Relaxed structures: Fe11Si5

The amount of Sb in Fe11Si5 was varied, by putting it in place of one Si atom (site 2 of 3) in cells of 64, 32 and 16 atoms. In each cell the atoms and the lattice relaxed.

Fe11Si5 (Pm-3m), spin-polarized, relaxed in LDA (VASP):
{"group": "Pm-3m", "cell": {"a": 5.461}, "sites": [["Fe", "3c", 0, 0.5, 0.5], ["Fe", "8g", 0.248, 0.248, 0.248], ["Si", "1a", 0, 0, 0], ["Si", "1b", 0.5, 0.5, 0.5], ["Si", "3d", 0, 0, 0.5]]}

Fe11Si5 (Pm-3m), spin-polarized, relaxed in TPSS (VASP):
{"group": "Pm-3m", "cell": {"a": 5.518}, "sites": [["Fe", "3c", 0, 0.5, 0.5], ["Fe", "8g", 0.2477, 0.2477, 0.2477], ["Si", "1a", 0, 0, 0], ["Si", "1b", 0.5, 0.5, 0.5], ["Si", "3d", 0, 0, 0.5]]}

Sb substituting for Si (site 2 of 3) in Fe11Si5 (Pm-3m), 5% Sb, spin-polarized, relaxed in PBEsol (our DFT code):
{"group": "Im-3m", "cell": {"a": 11.053}, "sites": [["Fe", "12d", 0, 0.25, 0.5], ["Fe", "12e", 0, 0, 0.2535], ["Fe", "16f", 0.1305, 0.1305, 0.1305], ["Fe", "48k", 0.1254, 0.3739, 0.3739], ["Sb", "2a", 0, 0, 0], ["Si", "6b", 0, 0, 0.5], ["Si", "8c", 0.25, 0.25, 0.25], ["Si", "24h", 0, 0.2508, 0.2508]]}

Sb substituting for Si (site 2 of 3) in Fe11Si5 (Pm-3m), 10% Sb, spin-polarized, relaxed in PBEsol (our DFT code):
{"group": "Fm-3m", "cell": {"a": 11.102}, "sites": [["Fe", "24e", 0, 0, 0.2469], ["Fe", "32f", 0.1257, 0.1257, 0.1257], ["Fe", "32f", 0.1301, 0.1301, 0.3699], ["Sb", "4b", 0, 0, 0.5], ["Si", "4a", 0, 0, 0], ["Si", "8c", 0.25, 0.25, 0.25], ["Si", "24d", 0, 0.25, 0.25]]}

Sb substituting for Si (site 2 of 3) in Fe11Si5 (Pm-3m), 20% Sb, spin-polarized, relaxed in r2SCAN (our DFT code):
{"group": "Pm-3m", "cell": {"a": 5.726}, "sites": [["Fe", "3c", 0, 0.5, 0.5], ["Fe", "8g", 0.2368, 0.2368, 0.2368], ["Sb", "1b", 0.5, 0.5, 0.5], ["Si", "1a", 0, 0, 0], ["Si", "3d", 0, 0, 0.5]]}

Sb substituting for Si (site 2 of 3) in Fe11Si5 (Pm-3m), 20% Sb, spin-polarized, relaxed in PBEsol (our DFT code):
{"group": "Pm-3m", "cell": {"a": 5.598}, "sites": [["Fe", "3c", 0, 0.5, 0.5], ["Fe", "8g", 0.2407, 0.2407, 0.2407], ["Sb", "1b", 0.5, 0.5, 0.5], ["Si", "1a", 0, 0, 0], ["Si", "3d", 0, 0, 0.5]]}

Sb substituting for Si (site 2 of 3) in Fe11Si5 (Pm-3m), 20% Sb, spin-polarized, relaxed in LDA (VASP):
{"group": "Pm-3m", "cell": {"a": 5.554}, "sites": [["Fe", "3c", 0, 0.5, 0.5], ["Fe", "8g", 0.2408, 0.2408, 0.2408], ["Sb", "1b", 0.5, 0.5, 0.5], ["Si", "1a", 0, 0, 0], ["Si", "3d", 0, 0, 0.5]]}

Sb substituting for Si (site 2 of 3) in Fe11Si5 (Pm-3m), 20% Sb, spin-polarized, relaxed in TPSS (VASP):
{"group": "Pm-3m", "cell": {"a": 5.615}, "sites": [["Fe", "3c", 0, 0.5, 0.5], ["Fe", "8g", 0.2408, 0.2408, 0.2408], ["Sb", "1b", 0.5, 0.5, 0.5], ["Si", "1a", 0, 0, 0], ["Si", "3d", 0, 0, 0.5]]}

Sb substituting for Si (site 2 of 3) in Fe11Si5 (Pm-3m), 20% Sb, spin-polarized, relaxed in HSE06 (our DFT code):
{"group": "Pm-3m", "cell": {"a": 5.831}, "sites": [["Fe", "3c", 0, 0.5, 0.5], ["Fe", "8g", 0.2378, 0.2378, 0.2378], ["Sb", "1b", 0.5, 0.5, 0.5], ["Si", "1a", 0, 0, 0], ["Si", "3d", 0, 0, 0.5]]}
